Relaxed structures: In2GaAlAs4

One point defect at a time was put into In2GaAlAs4: Al vacancy; Al-on-As antisite (next to 1 Ga and 3 In). The perfect cell has 32 atoms. Its lattice was held, and the atoms relaxed.

A neutral Al vacancy in In2GaAlAs4 (R3m), 32-atom cell, relaxed in PBEsol (GPAW):
{"group": "R3m", "cell": {"a": 8.317, "c": 40.786}, "sites": [["Al", "9b", 0.1695, 0.3389, 0.5833], ["As", "3a", 0, 0, 0.0648], ["As", "3a", 0, 0, 0.2931], ["As", "3a", 0, 0, 0.5666], ["As", "3a", 0, 0, 0.8102], ["As", "9b", 0.0012, 0.5006, 0.8111], ["As", "9b", 0.0037, 0.5019, 0.3105], ["As", "9b", 0.0043, 0.5022, 0.0634], ["As", "9b", 0.1723, 0.3445, 0.9015], ["Ga", "3a", 0, 0, 0.7487], ["Ga", "9b", 0.1667, 0.3335, 0.0838], ["In", "3a", 0, 0, 0.5021], ["In", "3a", 0, 0, 0.9998], ["In", "9b", 0.0245, 0.5122, 0.9978], ["In", "9b", 0.1667, 0.3334, 0.837]]}

A neutral Al-on-As antisite (next to 1 Ga and 3 In) in In2GaAlAs4 (R3m), 32-atom cell, spin-polarized, relaxed in PBEsol (GPAW):
{"group": "R3m", "cell": {"a": 8.317, "c": 40.786}, "sites": [["Al", "3a", 0, 0, 0.2503], ["Al", "3a", 0, 0, 0.8072], ["Al", "9b", 0.0015, 0.5007, 0.2502], ["As", "3a", 0, 0, 0.0644], ["As", "3a", 0, 0, 0.3095], ["As", "3a", 0, 0, 0.5646], ["As", "9b", 0.0008, 0.5004, 0.3101], ["As", "9b", 0.0019, 0.501, 0.0638], ["As", "9b", 0.0025, 0.5012, 0.8101], ["As", "9b", 0.1673, 0.3346, 0.8996], ["Ga", "3a", 0, 0, 0.7478], ["Ga", "9b", 0.1669, 0.3337, 0.0827], ["In", "3a", 0, 0, 0.4999], ["In", "3a", 0, 0, 0], ["In", "9b", 0.0023, 0.5012, 0.9999], ["In", "9b", 0.0025, 0.5012, 0.5023]]}
